Relaxed structures: RbLiTa2O6

In RbLiTa2O6, every Rb atom was replaced by Na or Cs. Each began in the structure of RbLiTa2O6, and the atoms and the lattice relaxed within its symmetry.

CsLiTa2O6 (Amm2), held on the lattice of RbLiTa2O6, relaxed in PBE (VASP):
{"group": "Amm2", "cell": {"a": 7.974, "b": 5.677, "c": 5.793}, "sites": [["Cs", "2b", 0.5, 0, 0.5283], ["Li", "2a", 0, 0, 0.3953], ["O", "2a", 0, 0, 0.0593], ["O", "2b", 0.5, 0, 0.0341], ["O", "8f", 0.2304, 0.2469, 0.2946], ["Ta", "4c", 0.2417, 0, 0.0103]]}
